BaSr2MgAg2 (I4mm)

BaSr2MgAg2 was built from Ba3MgAg2 (P4/mmm) by replacing 66.7% of the Ba by Sr in an ordered pattern.

The geometry is from r2SCAN (500 eV cutoff) under symmetry constraints. Values from the hybrid HSE06 and PBEsol follow a separate relaxation.

Computing times, on virtual CPUs of a shared AMD EPYC server
Method | k-points | One run
r2SCAN | 6×6×6 | 3.6 min on 1 CPU
PBEsol | 6×6×6 | 2.3 min on 1 CPU
r2SCAN+SOC | 6×6×6 | 2 min on 6 CPUs
HSE06 | 6×6×6 | 78 s on 16 CPUs
HISS | 6×6×6 | 84 s on 16 CPUs
One run is the wall time to compute the 12-atom cell from scratch, at fixed geometry with those k-points, plus any analysis of its bands, orbitals and charges, which differs between methods.

HSE06 tends to make a metal's bands too wide and its moments too large, so a GGA is often nearer to measurement. The density of states is a broadened average over interpolated bands, and can be 20% or more from the value at the Fermi level itself.

{"space_group": "I4mm (No. 107)", "abc_angstrom": [5.678, 5.678, 24.911], "angles": [90, 90, 90], "sites": [["Mg", "4b", 0, 0.5, 0.2534], ["Ag", "4b", 0, 0.5, 0.0803], ["Ag", "4b", 0, 0.5, 0.4157], ["Sr", "2a", 0, 0, 0.9986], ["Ba", "2a", 0, 0, 0.4992], ["Ba", "2a", 0, 0, 0.1586], ["Sr", "2a", 0, 0, 0.658], ["Sr", "2a", 0, 0, 0.3444], ["Sr", "2a", 0, 0, 0.8423]]}

Property | Method and value
Formation energy (eV/atom) | r2SCAN gives −0.157, HSE06 gives −0.150, PBEsol gives −0.156
Volume per atom (Å³) | r2SCAN gives 33.46, HSE06 gives 34.64, PBEsol gives 31.73
Bulk modulus (GPa) | PBEsol gives 26
Density of states within 0.4 eV of E_F (states/eV per atom) | r2SCAN gives 0.78, HSE06 gives 0.73, PBEsol gives 0.79
Shear modulus (GPa) | PBEsol gives 13

It has no band gap in r2SCAN. It has none in HSE06 or HISS either.

At 0 K, r2SCAN finds no imaginary vibration at the zone centre. Its r2SCAN energy of mixing from Ba3MgAg2 and Sr3MgAg2 in the P4/mmm structure is +5 meV/atom.